Relaxed structures: CaSc4Ga5

Films of CaSc4Ga5 with (110) faces were cut to different thicknesses. Each has the bulk's composition, and bare surfaces. The in-plane lattice was held at the bulk's, and all atoms relaxed.

CaSc4Ga5 (P4/mmm), relaxed in r2SCAN+D3(BJ):
{"group": "P4/mmm", "cell": {"a": 3.377, "c": 16.845}, "sites": [["Ca", "1a", 0, 0, 0], ["Ga", "1d", 0.5, 0.5, 0.5], ["Ga", "2h", 0.5, 0.5, 0.1173], ["Ga", "2h", 0.5, 0.5, 0.3078], ["Sc", "2g", 0, 0, 0.2104], ["Sc", "2g", 0, 0, 0.4037]]}

The (110) surface of CaSc4Ga5 (P4/mmm), 4.8 Å film, relaxed in r2SCAN:
20
Lattice="16.9402 0 0 0 4.812 0 0 0 15.379" pbc="T T F"
Ca 0 2.406 6.209
Sc 3.726 2.406 6.336
Sc 6.797 2.406 6.345
Sc 10.143 2.406 6.345
Sc 13.215 2.406 6.336
Ga 5.244 0 6.399
Ga 11.696 0 6.399
Ga 8.47 0 6.648
Ga 2.144 0 6.72
Ga 14.796 0 6.72
Ga 2.144 2.406 8.659
Ga 8.47 2.406 8.731
Ga 14.796 2.406 8.659
Sc 3.726 0 9.043
Sc 6.797 0 9.034
Sc 10.143 0 9.034
Sc 13.215 0 9.043
Ga 5.244 2.406 8.98
Ga 11.696 2.406 8.98
Ca 0 0 9.17

The (110) surface of CaSc4Ga5 (P4/mmm), 4.8 Å film, relaxed in PBEsol:
20
Lattice="16.8487 0 0 0 4.7574 0 0 0 15.379" pbc="T T F"
Ca 0 2.379 6.22
Sc 3.686 2.379 6.316
Sc 6.776 2.379 6.336
Sc 10.073 2.379 6.336
Sc 13.163 2.379 6.316
Ga 5.219 0 6.489
Ga 11.63 0 6.489
Ga 2.132 0 6.741
Ga 8.424 0 6.669
Ga 14.717 0 6.741
Ga 2.132 2.379 8.638
Ga 14.717 2.379 8.638
Ga 8.424 2.379 8.71
Ga 5.219 2.379 8.89
Ga 11.63 2.379 8.89
Sc 6.776 0 9.043
Sc 10.073 0 9.043
Sc 3.686 0 9.063
Sc 13.163 0 9.063
Ca 0 0 9.16

The (110) surface of CaSc4Ga5 (P4/mmm), 4.8 Å film, relaxed in r2SCAN+D3(BJ):
20
Lattice="16.8448 0 0 0 4.7757 0 0 0 15.379" pbc="T T F"
Ca 0 2.388 6.192
Sc 3.689 2.388 6.324
Sc 6.763 2.388 6.338
Sc 10.082 2.388 6.338
Sc 13.155 2.388 6.324
Ga 5.209 0 6.422
Ga 11.635 0 6.422
Ga 8.422 0 6.648
Ga 2.121 0 6.728
Ga 14.724 0 6.728
Ga 2.121 2.388 8.651
Ga 8.422 2.388 8.731
Ga 14.724 2.388 8.651
Sc 6.763 0 9.041
Sc 10.082 0 9.041
Ga 5.209 2.388 8.957
Ga 11.635 2.388 8.957
Sc 3.689 0 9.056
Sc 13.155 0 9.056
Ca 0 0 9.187

The (110) surface of CaSc4Ga5 (P4/mmm), 7.1 Å film, relaxed in r2SCAN:
30
Lattice="16.9402 0 0 0 4.812 0 0 0 17.7581" pbc="T T F"
Ca 0 2.406 6.074
Ga 5.198 0 6.323
Ga 8.47 0 6.317
Ga 11.742 0 6.323
Sc 6.865 2.406 6.413
Sc 10.076 2.406 6.413
Ga 2.15 0 6.464
Ga 14.791 0 6.464
Sc 3.609 2.406 6.629
Sc 13.331 2.406 6.629
Ca 0 0 8.879
Sc 3.603 0 8.879
Sc 6.867 0 8.879
Sc 10.073 0 8.879
Sc 13.337 0 8.879
Ga 1.82 2.406 8.879
Ga 5.329 2.406 8.879
Ga 8.47 2.406 8.879
Ga 11.611 2.406 8.879
Ga 15.12 2.406 8.879
Sc 3.609 2.406 11.129
Sc 13.331 2.406 11.129
Ga 2.15 0 11.294
Ga 14.791 0 11.294
Sc 6.865 2.406 11.346
Sc 10.076 2.406 11.346
Ga 5.198 0 11.435
Ga 8.47 0 11.441
Ga 11.742 0 11.435
Ca 0 2.406 11.684

The (110) surface of CaSc4Ga5 (P4/mmm), 7.1 Å film, relaxed in PBEsol:
30
Lattice="16.8487 0 0 0 4.7574 0 0 0 17.7581" pbc="T T F"
Ca 0 2.379 6.124
Ga 5.2 0 6.381
Ga 8.424 0 6.356
Ga 11.649 0 6.381
Sc 6.837 2.379 6.442
Sc 10.012 2.379 6.442
Ga 2.123 0 6.515
Ga 14.726 0 6.515
Sc 3.596 2.379 6.64
Sc 13.253 2.379 6.64
Ca 0 0 8.879
Sc 3.598 0 8.879
Sc 6.839 0 8.879
Sc 10.01 0 8.879
Sc 13.25 0 8.879
Ga 1.825 2.379 8.879
Ga 5.303 2.379 8.879
Ga 8.424 2.379 8.879
Ga 11.546 2.379 8.879
Ga 15.023 2.379 8.879
Sc 3.596 2.379 11.118
Sc 13.253 2.379 11.118
Ga 2.123 0 11.243
Ga 14.726 0 11.243
Sc 6.837 2.379 11.316
Sc 10.012 2.379 11.316
Ga 5.2 0 11.377
Ga 8.424 0 11.402
Ga 11.649 0 11.377
Ca 0 2.379 11.634

The (110) surface of CaSc4Ga5 (P4/mmm), 7.1 Å film, relaxed in r2SCAN+D3(BJ):
30
Lattice="16.8448 0 0 0 4.7757 0 0 0 17.7581" pbc="T T F"
Ca 0 2.388 6.075
Ga 5.17 0 6.323
Ga 8.422 0 6.321
Ga 11.675 0 6.323
Sc 6.824 2.388 6.407
Sc 10.021 2.388 6.407
Ga 2.125 0 6.478
Ga 14.72 0 6.478
Sc 3.59 2.388 6.63
Sc 13.255 2.388 6.63
Ca 0 0 8.879
Sc 3.588 0 8.879
Sc 6.831 0 8.879
Sc 10.014 0 8.879
Sc 13.257 0 8.879
Ga 1.809 2.388 8.879
Ga 5.304 2.388 8.879
Ga 8.422 2.388 8.879
Ga 11.541 2.388 8.879
Ga 15.036 2.388 8.879
Sc 3.59 2.388 11.128
Sc 13.255 2.388 11.128
Ga 2.125 0 11.28
Ga 14.72 0 11.28
Ga 5.17 0 11.435
Ga 8.422 0 11.437
Ga 11.675 0 11.435
Sc 6.824 2.388 11.351
Sc 10.021 2.388 11.351
Ca 0 2.388 11.683

The (110) surface of CaSc4Ga5 (P4/mmm), 9.5 Å film, relaxed in r2SCAN:
40
Lattice="16.9402 0 0 0 4.812 0 0 0 20.1371" pbc="T T F"
Ca 0 2.406 6.054
Ga 5.178 0 6.412
Ga 8.47 0 6.419
Ga 11.762 0 6.412
Sc 6.84 2.406 6.391
Sc 10.1 2.406 6.391
Ga 2.17 0 6.505
Ga 14.771 0 6.505
Sc 3.624 2.406 6.522
Sc 13.316 2.406 6.522
Ca 0 0 8.832
Ga 1.849 2.406 8.756
Ga 5.253 2.406 8.822
Ga 8.47 2.406 8.791
Ga 11.687 2.406 8.822
Ga 15.091 2.406 8.756
Sc 6.839 0 8.897
Sc 10.101 0 8.897
Sc 3.524 0 9.009
Sc 13.416 0 9.009
Sc 3.524 2.406 11.128
Sc 13.416 2.406 11.128
Sc 6.839 2.406 11.241
Sc 10.101 2.406 11.241
Ga 5.253 0 11.315
Ga 8.47 0 11.346
Ga 11.687 0 11.315
Ca 0 2.406 11.305
Ga 1.849 0 11.381
Ga 15.091 0 11.381
Sc 3.624 0 13.615
Sc 13.316 0 13.615
Ga 2.17 2.406 13.632
Ga 14.771 2.406 13.632
Sc 6.84 0 13.746
Sc 10.1 0 13.746
Ga 5.178 2.406 13.725
Ga 8.47 2.406 13.718
Ga 11.762 2.406 13.725
Ca 0 0 14.083

The (110) surface of CaSc4Ga5 (P4/mmm), 9.5 Å film, relaxed in PBEsol:
40
Lattice="16.8487 0 0 0 4.7574 0 0 0 20.1371" pbc="T T F"
Ca 0 2.379 6.108
Sc 6.8 2.379 6.409
Sc 10.049 2.379 6.409
Ga 5.17 0 6.497
Ga 8.424 0 6.521
Ga 11.679 0 6.497
Sc 3.604 2.379 6.515
Sc 13.245 2.379 6.515
Ga 2.138 0 6.58
Ga 14.711 0 6.58
Ga 1.848 2.379 8.739
Ga 15.001 2.379 8.739
Ga 5.213 2.379 8.797
Ga 8.424 2.379 8.766
Ga 11.635 2.379 8.797
Ca 0 0 8.877
Sc 6.801 0 8.95
Sc 10.048 0 8.95
Sc 3.514 0 9.037
Sc 13.335 0 9.037
Sc 3.514 2.379 11.101
Sc 13.335 2.379 11.101
Sc 6.801 2.379 11.187
Sc 10.048 2.379 11.187
Ga 5.213 0 11.34
Ga 11.635 0 11.34
Ca 0 2.379 11.26
Ga 1.848 0 11.398
Ga 8.424 0 11.371
Ga 15.001 0 11.398
Sc 3.604 0 13.622
Sc 13.245 0 13.622
Ga 2.138 2.379 13.557
Ga 5.17 2.379 13.64
Ga 8.424 2.379 13.616
Ga 11.679 2.379 13.64
Ga 14.711 2.379 13.557
Sc 6.8 0 13.728
Sc 10.049 0 13.728
Ca 0 0 14.029

The (110) surface of CaSc4Ga5 (P4/mmm), 9.5 Å film, relaxed in r2SCAN+D3(BJ):
40
Lattice="16.8448 0 0 0 4.7757 0 0 0 20.1371" pbc="T T F"
Ca 0 2.388 6.065
Ga 5.154 0 6.436
Ga 8.422 0 6.447
Ga 11.691 0 6.436
Sc 6.8 2.388 6.385
Sc 10.045 2.388 6.385
Ga 2.141 0 6.534
Ga 14.704 0 6.534
Sc 3.601 2.388 6.512
Sc 13.244 2.388 6.512
Ga 1.84 2.388 8.747
Ga 15.005 2.388 8.747
Ga 5.22 2.388 8.811
Ga 8.422 2.388 8.78
Ga 11.625 2.388 8.811
Ca 0 0 8.854
Sc 6.8 0 8.914
Sc 10.045 0 8.914
Sc 3.506 0 9.018
Sc 13.339 0 9.018
Sc 3.506 2.388 11.119
Sc 13.339 2.388 11.119
Sc 6.8 2.388 11.223
Sc 10.045 2.388 11.223
Ga 5.22 0 11.326
Ga 11.625 0 11.326
Ca 0 2.388 11.283
Ga 1.84 0 11.39
Ga 8.422 0 11.357
Ga 15.005 0 11.39
Sc 3.601 0 13.625
Sc 13.244 0 13.625
Ga 2.141 2.388 13.603
Ga 14.704 2.388 13.603
Ga 5.154 2.388 13.701
Ga 8.422 2.388 13.69
Ga 11.691 2.388 13.701
Sc 6.8 0 13.752
Sc 10.045 0 13.752
Ca 0 0 14.072
